Relaxed structures: BiI3

Sheets with different numbers of (0001) layers were taken from layered BiI3, stacked as in the bulk. Each sheet stands free in vacuum, and its atoms and in-plane lattice relaxed.

A sheet of BiI3 (R-3), 1 layer, relaxed in r2SCAN+D3(BJ) (VASP):
8
Lattice="7.6082 0 0 -3.8041 6.5889 0 0 0 16.6176" pbc="T T F"
I 5.013 0 6.496
I 1.298 2.247 6.496
I -2.507 4.342 6.496
Bi 3.804 2.196 8.309
Bi 0 4.393 8.309
I 2.595 0 10.122
I -1.298 2.247 10.122
I 2.507 4.342 10.122

A sheet of BiI3 (R-3), 2 layers, relaxed in r2SCAN+D3(BJ) (VASP):
16
Lattice="7.5925 0 0 -3.7962 6.5753 0 0 0 23.4968" pbc="T T F"
I 5.007 0.006 6.422
I 1.298 2.236 6.422
I 5.084 4.334 6.422
Bi 3.796 2.192 8.236
Bi 0 4.384 8.236
I -1.277 2.227 10.042
I 2.506 4.356 10.042
I -1.229 6.568 10.042
I 5.086 0.028 13.455
I 1.277 2.156 13.455
I 5.025 4.391 13.455
Bi 0 0 15.261
Bi 3.796 2.192 15.261
I 2.509 0.05 17.075
I 6.295 2.148 17.075
I 2.585 4.378 17.075
